Relaxed structures: Ni4GeSi3

Shear strain was applied to Ni4GeSi3 between [001] and [100]. The strain is the decrease of the right angle between them, in hundredths of a radian. Indices refer to the conventional cell of the ordered crystal (Pm). Only the atoms relaxed in the strained cells.

Ni4GeSi3 (Pm), relaxed in PBEsol (VASP):
{"group": "Pm", "cell": {"a": 5.137, "b": 3.394, "c": 5.57, "beta": 90.06}, "sites": [["Ge", "1a", 0.6816, 0, 0.09], ["Ni", "1a", 0.0126, 0, 0.8062], ["Ni", "1a", 0.5073, 0, 0.685], ["Ni", "1b", 0.4845, 0.5, 0.3191], ["Ni", "1b", 0.9995, 0.5, 0.1913], ["Si", "1a", 0.1798, 0, 0.4145], ["Si", "1b", 0.3159, 0.5, 0.9081], ["Si", "1b", 0.8188, 0.5, 0.5858]]}

Ni4GeSi3 (Pm), +1.2% shear strain between [001] and [100], relaxed in PBEsol (VASP):
{"group": "Pm", "cell": {"a": 5.137, "b": 3.394, "c": 5.57, "beta": 90.62}, "sites": [["Ge", "1a", 0.6811, 0, 0.9103], ["Ni", "1a", 0.0129, 0, 0.1941], ["Ni", "1a", 0.5071, 0, 0.3154], ["Ni", "1b", 0.4848, 0.5, 0.6803], ["Ni", "1b", 0.9992, 0.5, 0.8082], ["Si", "1a", 0.1802, 0, 0.5858], ["Si", "1b", 0.3162, 0.5, 0.092], ["Si", "1b", 0.8184, 0.5, 0.4139]]}

Ni4GeSi3 (Pm), +2.4% shear strain between [001] and [100], relaxed in PBEsol (VASP):
{"group": "Pm", "cell": {"a": 5.138, "b": 3.394, "c": 5.571, "beta": 91.31}, "sites": [["Ge", "1a", 0.6806, 0, 0.9106], ["Ni", "1a", 0.0133, 0, 0.1944], ["Ni", "1a", 0.5068, 0, 0.3158], ["Ni", "1b", 0.4851, 0.5, 0.6797], ["Ni", "1b", 0.9989, 0.5, 0.8077], ["Si", "1a", 0.1806, 0, 0.5861], ["Si", "1b", 0.3167, 0.5, 0.0921], ["Si", "1b", 0.818, 0.5, 0.4135]]}

Ni4GeSi3 (Pm), +3.6% shear strain between [001] and [100], relaxed in PBEsol (VASP):
{"group": "Pm", "cell": {"a": 5.138, "b": 3.394, "c": 5.571, "beta": 92.0}, "sites": [["Ge", "1a", 0.68, 0, 0.9107], ["Ni", "1a", 0.0136, 0, 0.1947], ["Ni", "1a", 0.5067, 0, 0.3163], ["Ni", "1b", 0.4854, 0.5, 0.679], ["Ni", "1b", 0.9986, 0.5, 0.8073], ["Si", "1a", 0.1809, 0, 0.5866], ["Si", "1b", 0.3171, 0.5, 0.0923], ["Si", "1b", 0.8176, 0.5, 0.4131]]}
